Relaxed structures: Pb2SO5

In Pb2SO5, every S atom was replaced by Mo, Te or W. Each began in the structure of Pb2SO5, and the atoms and the lattice relaxed within its symmetry.

Pb2SO5 (C2/m), relaxed in LAK (VASP):
{"group": "C2/m", "cell": {"a": 13.782, "b": 5.726, "c": 7.129, "beta": 115.3}, "sites": [["O", "4g", 0, 0.2525, 0], ["O", "4i", 0.1063, 0, 0.4254], ["O", "4i", 0.2149, 0.5, 0.2903], ["O", "8j", 0.1419, 0.2107, 0.7441], ["Pb", "4i", 0.0259, 0.5, 0.2723], ["Pb", "4i", 0.1469, 0, 0.1035], ["S", "4i", 0.1681, 0, 0.6537]]}

Pb2SO5 (C2/m), relaxed in PBE (CP2K):
{"group": "C2/m", "cell": {"a": 13.991, "b": 5.824, "c": 7.217, "beta": 114.68}, "sites": [["O", "4g", 0, 0.2521, 0], ["O", "4i", 0.1145, 0, 0.4282], ["O", "4i", 0.2114, 0.5, 0.28], ["O", "8j", 0.1429, 0.2098, 0.7424], ["Pb", "4i", 0.0275, 0.5, 0.2697], ["Pb", "4i", 0.145, 0, 0.0953], ["S", "4i", 0.1716, 0, 0.6557]]}

Pb2MoO5 (C2/m), relaxed in LAK (VASP):
{"group": "C2/m", "cell": {"a": 14.265, "b": 5.862, "c": 7.432, "beta": 113.14}, "sites": [["Mo", "4i", 0.1694, 0, 0.6579], ["O", "4g", 0, 0.2528, 0], ["O", "4i", 0.0905, 0, 0.401], ["O", "4i", 0.2, 0.5, 0.3075], ["O", "8j", 0.1459, 0.2415, 0.7772], ["Pb", "4i", 0.0112, 0.5, 0.253], ["Pb", "4i", 0.1366, 0, 0.1119]]}

Pb2MoO5 (C2/m), relaxed in PBE (CP2K):
{"group": "C2/m", "cell": {"a": 14.431, "b": 5.951, "c": 7.536, "beta": 112.14}, "sites": [["Mo", "4i", 0.1724, 0, 0.6558], ["O", "4g", 0, 0.2521, 0], ["O", "4i", 0.1011, 0, 0.401], ["O", "4i", 0.1965, 0.5, 0.2961], ["O", "8j", 0.1438, 0.2397, 0.7676], ["Pb", "4i", 0.0112, 0.5, 0.2501], ["Pb", "4i", 0.1349, 0, 0.1039]]}

Pb2TeO5 (C2/m), relaxed in PBEsol (VASP):
{"group": "C2/m", "cell": {"a": 13.806, "b": 5.843, "c": 7.328, "beta": 111.14}, "sites": [["O", "4g", 0, 0.2569, 0], ["O", "4i", 0.0723, 0, 0.3871], ["O", "4i", 0.2016, 0.5, 0.3643], ["O", "8j", 0.1524, 0.2467, 0.7874], ["Pb", "4i", 0.0079, 0.5, 0.2532], ["Pb", "4i", 0.1388, 0, 0.1039], ["Te", "4i", 0.1662, 0, 0.6419]]}

Pb2TeO5 (C2/m), relaxed in LAK (VASP):
{"group": "C2/m", "cell": {"a": 14.095, "b": 5.9, "c": 7.458, "beta": 111.7}, "sites": [["O", "4g", 0, 0.2549, 0], ["O", "4i", 0.0789, 0, 0.3938], ["O", "4i", 0.2011, 0.5, 0.3468], ["O", "8j", 0.1505, 0.2442, 0.7838], ["Pb", "4i", 0.0079, 0.5, 0.2503], ["Pb", "4i", 0.1374, 0, 0.1059], ["Te", "4i", 0.1677, 0, 0.647]]}

Pb2TeO5 (C2/m), relaxed in PBE (CP2K):
{"group": "C2/m", "cell": {"a": 14.276, "b": 5.986, "c": 7.55, "beta": 110.72}, "sites": [["O", "4g", 0, 0.2551, 0], ["O", "4i", 0.0813, 0, 0.3922], ["O", "4i", 0.1978, 0.5, 0.3457], ["O", "8j", 0.1497, 0.246, 0.7843], ["Pb", "4i", 0.0077, 0.5, 0.2479], ["Pb", "4i", 0.1357, 0, 0.0996], ["Te", "4i", 0.1693, 0, 0.6461]]}

Pb2WO5 (C2/m), relaxed in LAK (VASP):
{"group": "C2/m", "cell": {"a": 14.306, "b": 5.877, "c": 7.456, "beta": 112.83}, "sites": [["O", "4g", 0, 0.2529, 0], ["O", "4i", 0.0896, 0, 0.4001], ["O", "4i", 0.1991, 0.5, 0.3094], ["O", "8j", 0.1462, 0.2431, 0.7786], ["Pb", "4i", 0.0099, 0.5, 0.2515], ["Pb", "4i", 0.1356, 0, 0.1113], ["W", "4i", 0.1696, 0, 0.6575]]}

Pb2WO5 (C2/m), relaxed in PBE (CP2K):
{"group": "C2/m", "cell": {"a": 14.433, "b": 5.967, "c": 7.563, "beta": 111.91}, "sites": [["O", "4g", 0, 0.2519, 0], ["O", "4i", 0.1033, 0, 0.4014], ["O", "4i", 0.1966, 0.5, 0.2937], ["O", "8j", 0.1424, 0.239, 0.7638], ["Pb", "4i", 0.0108, 0.5, 0.2491], ["Pb", "4i", 0.1342, 0, 0.103], ["W", "4i", 0.1723, 0, 0.6548]]}
